Tetragonal V5Os2Fe from first principles

V5Os2Fe was derived from V5Ru2Fe (I4/mmm) by replacing Ru by Os.

Method
We optimised the atoms and lattice with plane-wave PBEsol in VASP, keeping the symmetry. We then ran r2SCAN (Quantum ESPRESSO) on the result. For comparison we relaxed it with the machine-learned potential SevenNet-l3i5 and BEEF-vdW (VASP).

Computing times, on virtual CPUs of a shared Intel Xeon server
Method | k-points | One run
PBEsol (VASP) | 8×8×8 | not given
BEEF-vdW (VASP) | 8×8×8 | not given
r2SCAN (Quantum ESPRESSO) | 8×8×8 | 22 min on 16 CPUs
RPA@r2SCAN (VASP) | n/a | not given
SevenNet-l3i5 | n/a | under 1 s on 1 CPU
PBEsol+DMFT (w2dynamics) | 10×10×10 | not given
One run is the wall time to compute the 8-atom cell from scratch, at fixed geometry with those k-points, plus any analysis of its bands, orbitals and charges, which differs between methods. The RPA's time for a cell covers about twenty starts of its program, on the primitive cell and several k-meshes, which count as one run. DMFT's k-points and times are for primitive cells, which can have fewer atoms, and one run covers its bands and all the iterations of its loop.

BEEF-vdW is a GGA with nonlocal correlation for dispersion forces, fitted with surface chemistry in mind. The density of states is a broadened average over interpolated bands, and can be 20% or more from the value at the Fermi level itself. Bulk V5Os2Fe was computed with parallel spins. At its relaxed geometry under PBEsol, one antiparallel start ends within 15 meV per magnetic atom, so the true order is left open.

Structure
{"space_group": "I4/mmm (No. 139)", "abc_angstrom": [4.145, 4.145, 11.786], "angles": [90, 90, 90], "sites": [["V", "2a", 0, 0, 0], ["V", "8g", 0, 0.5, 0.1191], ["Fe", "2b", 0, 0, 0.5], ["Os", "4e", 0, 0, 0.2513]]}

Properties
Formation energy (eV/atom): PBEsol gives −0.280, SevenNet-l3i5 gives −0.242, BEEF-vdW gives −0.261
Spin moment per atom (μB): PBEsol gives 0.01, r2SCAN gives 0.04, BEEF-vdW gives 0.08
Volume per atom (Å³): PBEsol gives 12.66, SevenNet-l3i5 gives 13.22, BEEF-vdW gives 13.15
Density of states at E_F (states/eV per atom): PBEsol gives 0.82, r2SCAN gives 0.64, BEEF-vdW gives 0.82

It has no band gap in PBEsol, and the states at the Fermi level are mainly V d and Fe d. Dynamical mean-field theory (PBEsol+DMFT in w2dynamics; U = 6.6 eV and J = 0.82 eV on Fe d; U = 4.9 eV and J = 0.64 eV on V d) describes the paramagnet at 600 K. Such results depend on U and J. The paramagnet is a Fermi liquid. It has a mass enhancement of 1.4 and no large unscreened d moment.

Stability
At 0 K, SevenNet-l3i5 finds it unstable against strain. The RPA's numerical error is about 5 meV per atom in a crystal with a clear gap and 15 in one without, or at times three times that, so it doesn't resolve smaller differences. Its formation energies count from magnetic elements whose own energies can be 0.1 to 0.2 eV per atom off. In RPA@r2SCAN (VASP), at the PBEsol geometry and so with some strain energy, this crystal's formation energy from the elements is −0.250 eV/atom.